Relaxed structures: InAlAsSb

Biaxial strain was applied to InAlAsSb in the (100) plane. Positive strain is tensile. Indices refer to the conventional cell of the ordered crystal (Pmm2). The atoms and the rest of the lattice relaxed, so that the only stress is the imposed one.

InAlAsSb (Pmm2), -3% biaxial strain in the (100) plane, relaxed in PBE (GPAW):
{"group": "Pmm2", "cell": {"a": 4.245, "b": 4.454, "c": 11.948}, "sites": [["Al", "1a", 0, 0, 0.9701], ["Al", "1d", 0.5, 0.5, 0.7566], ["As", "1b", 0, 0.5, 0.8664], ["As", "1c", 0.5, 0, 0.6566], ["In", "1a", 0, 0, 0.5254], ["In", "1d", 0.5, 0.5, 0.239], ["Sb", "1b", 0, 0.5, 0.3864], ["Sb", "1c", 0.5, 0, 0.0995]]}

InAlAsSb (Pmm2), -1.5% biaxial strain in the (100) plane, relaxed in PBE (GPAW):
{"group": "Pmm2", "cell": {"a": 4.311, "b": 4.403, "c": 12.133}, "sites": [["Al", "1a", 0, 0, 0.9721], ["Al", "1d", 0.5, 0.5, 0.7575], ["As", "1b", 0, 0.5, 0.8656], ["As", "1c", 0.5, 0, 0.6544], ["In", "1a", 0, 0, 0.526], ["In", "1d", 0.5, 0.5, 0.2406], ["Sb", "1b", 0, 0.5, 0.3849], ["Sb", "1c", 0.5, 0, 0.0989]]}

InAlAsSb (Pmm2), +1.5% biaxial strain in the (100) plane, relaxed in PBE (GPAW):
{"group": "Pmm2", "cell": {"a": 4.317, "b": 4.442, "c": 12.502}, "sites": [["Al", "1a", 0, 0, 0.0252], ["Al", "1d", 0.5, 0.5, 0.2411], ["As", "1b", 0, 0.5, 0.3487], ["As", "1c", 0.5, 0, 0.1356], ["In", "1a", 0, 0, 0.4726], ["In", "1d", 0.5, 0.5, 0.7569], ["Sb", "1b", 0, 0.5, 0.9023], ["Sb", "1c", 0.5, 0, 0.6176]]}

InAlAsSb (Pmm2), +3% biaxial strain in the (100) plane, relaxed in PBE (GPAW):
{"group": "Pmm2", "cell": {"a": 4.283, "b": 4.508, "c": 12.687}, "sites": [["Al", "1a", 0, 0, 0.0242], ["Al", "1d", 0.5, 0.5, 0.2407], ["As", "1b", 0, 0.5, 0.3498], ["As", "1c", 0.5, 0, 0.1358], ["In", "1a", 0, 0, 0.4723], ["In", "1d", 0.5, 0.5, 0.756], ["Sb", "1b", 0, 0.5, 0.9027], ["Sb", "1c", 0.5, 0, 0.6185]]}

InAlAsSb (Pmm2), +3% biaxial strain in the (100) plane, other dimensions held, relaxed in PBE (GPAW):
{"group": "Pmm2", "cell": {"a": 4.358, "b": 4.508, "c": 12.687}, "sites": [["Al", "1a", 0, 0, 0.0247], ["Al", "1d", 0.5, 0.5, 0.2412], ["As", "1b", 0, 0.5, 0.3492], ["As", "1c", 0.5, 0, 0.1353], ["In", "1a", 0, 0, 0.473], ["In", "1d", 0.5, 0.5, 0.7567], ["Sb", "1b", 0, 0.5, 0.9021], ["Sb", "1c", 0.5, 0, 0.6178]]}
